Relaxed structures: Au2AgZn4

In Au2AgZn4, a fraction x of the Au atoms was replaced by Cu. Every composition used one cell of 14 atoms with 4 of these sites, and the atoms and the lattice relaxed.

Au2AgZn4 (C2/m), relaxed in r2SCAN (VASP):
{"group": "C2/m", "cell": {"a": 7.565, "b": 4.39, "c": 7.43, "beta": 109.3}, "sites": [["Ag", "2a", 0, 0, 0], ["Au", "4i", 0.2467, 0.5, 0.2462], ["Zn", "4i", 0.1165, 0.5, 0.8451], ["Zn", "4i", 0.1273, 0, 0.3882]]}

Au2AgZn4 (C2/m), relaxed in PBEsol (Quantum ESPRESSO):
{"group": "C2/m", "cell": {"a": 7.515, "b": 4.355, "c": 7.352, "beta": 109.5}, "sites": [["Ag", "2a", 0, 0, 0], ["Au", "4i", 0.2462, 0.5, 0.2434], ["Zn", "4i", 0.1156, 0.5, 0.8429], ["Zn", "4i", 0.1283, 0, 0.3889]]}

CuAu3Ag2Zn8 (Pm), relaxed in PBEsol (Quantum ESPRESSO):
{"group": "Pm", "cell": {"a": 7.269, "b": 4.303, "c": 7.456, "beta": 109.77}, "sites": [["Ag", "1a", 0.9999, 0, 0.0024], ["Ag", "1b", 0.9972, 0.5, 0.4976], ["Au", "1a", 0.2413, 0, 0.7471], ["Au", "1b", 0.2446, 0.5, 0.2475], ["Au", "1b", 0.7596, 0.5, 0.7553], ["Cu", "1a", 0.7683, 0, 0.2538], ["Zn", "1a", 0.1499, 0, 0.3828], ["Zn", "1a", 0.4087, 0, 0.1385], ["Zn", "1a", 0.6134, 0, 0.888], ["Zn", "1a", 0.8232, 0, 0.5971], ["Zn", "1b", 0.1591, 0.5, 0.8866], ["Zn", "1b", 0.391, 0.5, 0.629], ["Zn", "1b", 0.6159, 0.5, 0.3564], ["Zn", "1b", 0.828, 0.5, 0.1179]]}

CuAuAgZn4 (P2/m), relaxed in PBEsol (Quantum ESPRESSO):
{"group": "P2/m", "cell": {"a": 7.208, "b": 4.255, "c": 7.401, "beta": 111.08}, "sites": [["Ag", "1a", 0, 0, 0], ["Ag", "1f", 0, 0.5, 0.5], ["Au", "2n", 0.2414, 0.5, 0.2505], ["Cu", "2m", 0.2283, 0, 0.7503], ["Zn", "2m", 0.1702, 0, 0.4038], ["Zn", "2m", 0.4046, 0, 0.126], ["Zn", "2n", 0.176, 0.5, 0.8878], ["Zn", "2n", 0.3859, 0.5, 0.6509]]}

Cu3AuAg2Zn8 (Pm), relaxed in PBEsol (Quantum ESPRESSO):
{"group": "Pm", "cell": {"a": 7.012, "b": 4.214, "c": 7.32, "beta": 109.97}, "sites": [["Ag", "1a", 0.9949, 0, 0.9951], ["Ag", "1b", 0.9999, 0.5, 0.503], ["Au", "1b", 0.2316, 0.5, 0.2404], ["Cu", "1a", 0.2264, 0, 0.7454], ["Cu", "1a", 0.7796, 0, 0.2606], ["Cu", "1b", 0.7765, 0.5, 0.7594], ["Zn", "1a", 0.1793, 0, 0.405], ["Zn", "1a", 0.4098, 0, 0.122], ["Zn", "1a", 0.5982, 0, 0.8608], ["Zn", "1a", 0.8118, 0, 0.6042], ["Zn", "1b", 0.1768, 0.5, 0.8824], ["Zn", "1b", 0.4062, 0.5, 0.6474], ["Zn", "1b", 0.6123, 0.5, 0.3751], ["Zn", "1b", 0.797, 0.5, 0.0991]]}

Cu2AgZn4 (C2/m), relaxed in r2SCAN (VASP):
{"group": "C2/m", "cell": {"a": 7.245, "b": 4.278, "c": 6.802, "beta": 112.29}, "sites": [["Ag", "2a", 0, 0, 0], ["Cu", "4i", 0.2332, 0.5, 0.1898], ["Zn", "4i", 0.0856, 0.5, 0.7636], ["Zn", "4i", 0.141, 0, 0.4168]]}

Cu2AgZn4 (C2/m), relaxed in PBEsol (Quantum ESPRESSO):
{"group": "C2/m", "cell": {"a": 7.185, "b": 4.251, "c": 6.721, "beta": 112.41}, "sites": [["Ag", "2a", 0, 0, 0], ["Cu", "4i", 0.231, 0.5, 0.1847], ["Zn", "4i", 0.0843, 0.5, 0.7583], ["Zn", "4i", 0.1411, 0, 0.4187]]}
